Relaxed structures: Fe3Co2Ni

Films of Fe3Co2Ni with (110) faces were cut to different thicknesses. Each has the bulk's composition, and bare surfaces. The in-plane lattice was held at the bulk's, and all atoms relaxed.

The (110) surface of Fe3Co2Ni (P4/mmm), 4.1 Å film, spin-polarized, relaxed in PBE (Quantum ESPRESSO):
12
Lattice="8.3641 0 0 0 4.0631 0 0 0 15.0337" pbc="T T F"
Fe 0 2.032 6.49
Fe 2.751 2.032 6.452
Fe 5.614 2.032 6.452
Co 1.404 0 6.636
Co 6.96 0 6.636
Ni 4.182 0 6.651
Co 1.404 2.032 8.397
Ni 4.182 2.032 8.382
Co 6.96 2.032 8.397
Fe 0 0 8.544
Fe 2.751 0 8.582
Fe 5.614 0 8.582

The (110) surface of Fe3Co2Ni (P4/mmm), 6.1 Å film, spin-polarized, relaxed in PBE (Quantum ESPRESSO):
18
Lattice="8.3641 0 0 0 4.0631 0 0 0 17.0675" pbc="T T F"
Fe 2.751 2.032 6.445
Fe 5.613 2.032 6.445
Fe 0 2.032 6.491
Co 1.404 0 6.613
Ni 4.182 0 6.601
Co 6.96 0 6.613
Fe 0 0 8.534
Fe 2.769 0 8.534
Fe 5.596 0 8.534
Co 1.416 2.032 8.534
Ni 4.182 2.032 8.534
Co 6.948 2.032 8.534
Co 1.404 0 10.455
Ni 4.182 0 10.466
Co 6.96 0 10.455
Fe 0 2.032 10.576
Fe 2.751 2.032 10.623
Fe 5.613 2.032 10.623
